Relaxed structures: LuNaSSe

Films of LuNaSSe were cut with (100) or (110) faces. Each has the bulk's composition, and bare surfaces. The in-plane lattice was held at the bulk's, and all atoms relaxed.

The (100) surface of LuNaSSe (I41md), 11.2 Å film, relaxed in r2SCAN:
32
Lattice="11.5761 0 0 0 5.5808 0 0 0 21.4179" pbc="T T F"
Se 11.331 2.79 6.276
Se 2.621 0 6.402
Na 5.84 0 6.369
Na 3.03 2.79 6.356
S 8.851 0 6.5
S 6.042 2.79 6.581
Lu 11.481 0 6.784
Lu 8.609 2.79 6.774
Lu 2.865 0 9.137
S 3.068 2.79 9.226
Lu 5.707 2.79 9.212
S 0.171 0 9.35
Se 5.629 0 9.291
Na 0.115 2.79 9.264
Na 8.71 0 9.379
Se 8.54 2.79 9.43
Se 2.752 0 11.988
Na 2.921 2.79 12.039
S 5.959 2.79 12.068
Se 11.417 2.79 12.127
Na 5.903 0 12.154
S 8.856 0 12.191
Lu 11.495 0 12.206
Lu 8.653 2.79 12.281
Lu 2.821 0 14.644
Lu 5.693 2.79 14.634
S 0.254 0 14.837
S 3.063 2.79 14.918
Na 0.051 2.79 15.049
Se 8.409 2.79 15.016
Se 5.543 0 15.142
Na 8.818 0 15.061

The (100) surface of LuNaSSe (I41md), 11.2 Å film, relaxed in PBE:
32
Lattice="11.7105 0 0 0 5.6119 0 0 0 21.4179" pbc="T T F"
Se 11.442 2.806 6.243
Na 3.074 2.806 6.324
Se 2.622 0 6.359
Na 5.942 0 6.35
S 8.963 0 6.488
S 6.131 2.806 6.553
Lu 11.601 0 6.775
Lu 8.712 2.806 6.772
Lu 2.894 0 9.106
Na 0.125 2.806 9.249
S 3.117 2.806 9.204
Lu 5.767 2.806 9.192
S 0.188 0 9.346
Se 5.674 0 9.283
Na 8.817 0 9.382
Se 8.616 2.806 9.439
Se 2.761 0 11.979
Na 2.962 2.806 12.036
S 6.044 2.806 12.072
Se 11.529 2.806 12.135
Na 5.981 0 12.169
S 8.972 0 12.214
Lu 11.622 0 12.226
Lu 8.749 2.806 12.312
Lu 2.856 0 14.646
Lu 5.746 2.806 14.642
S 0.276 0 14.865
S 3.108 2.806 14.93
Na 8.929 0 15.094
Na 0.087 2.806 15.068
Se 8.478 2.806 15.059
Se 5.586 0 15.175

The (110) surface of LuNaSSe (I41md), 11.9 Å film, relaxed in r2SCAN:
24
Lattice="7.0053 0.0195 0 -2.5775 6.5139 0 0 0 22.9205" pbc="T T F"
Se 5.236 3.438 6.267
Na 1.454 1.412 6.374
S 1.241 6.444 6.522
Lu 3.176 4.911 7.037
Lu 4.575 1.713 8.307
Na -0.21 4.825 8.288
Se -0.051 0.202 8.512
S 2.261 3.109 8.566
Se 3.365 0.119 10.393
S -1.135 3.191 10.429
Lu 1.055 1.686 10.625
Na 3.387 4.885 10.563
Lu -0.234 4.943 12.295
Na 4.676 1.628 12.358
Se 2.076 3.376 12.528
S -2.423 6.448 12.491
Se -1.34 3.459 14.408
S 0.972 6.366 14.354
Na 1.079 1.568 14.633
Lu 3.286 4.97 14.614
Lu 4.465 1.654 15.883
S 2.529 3.187 16.398
Na 0.165 4.669 16.546
Se 6.524 0.181 16.653

The (110) surface of LuNaSSe (I41md), 11.9 Å film, relaxed in PBE:
24
Lattice="7.0732 0 0 -2.6208 6.5698 0 0 0 22.9205" pbc="T T F"
Se 5.232 3.462 6.217
Na 1.517 1.381 6.359
S 1.25 6.486 6.488
Lu 3.182 4.941 7.035
Na -0.234 4.853 8.249
Lu 4.613 1.722 8.274
Se -0.062 0.225 8.495
S 2.281 3.116 8.559
Se 3.38 0.122 10.374
S -1.141 3.214 10.419
Lu 1.058 1.702 10.636
Na 3.411 4.909 10.568
Lu -0.253 4.987 12.285
Na 4.722 1.625 12.352
Se 2.069 3.407 12.547
S -2.451 6.499 12.501
Se -1.372 3.51 14.425
S 0.97 6.401 14.361
Lu 3.303 5.007 14.646
Na 1.077 1.568 14.671
Lu 4.492 1.657 15.886
S 2.561 3.202 16.433
Na 0.207 4.665 16.561
Se 6.543 0.177 16.703
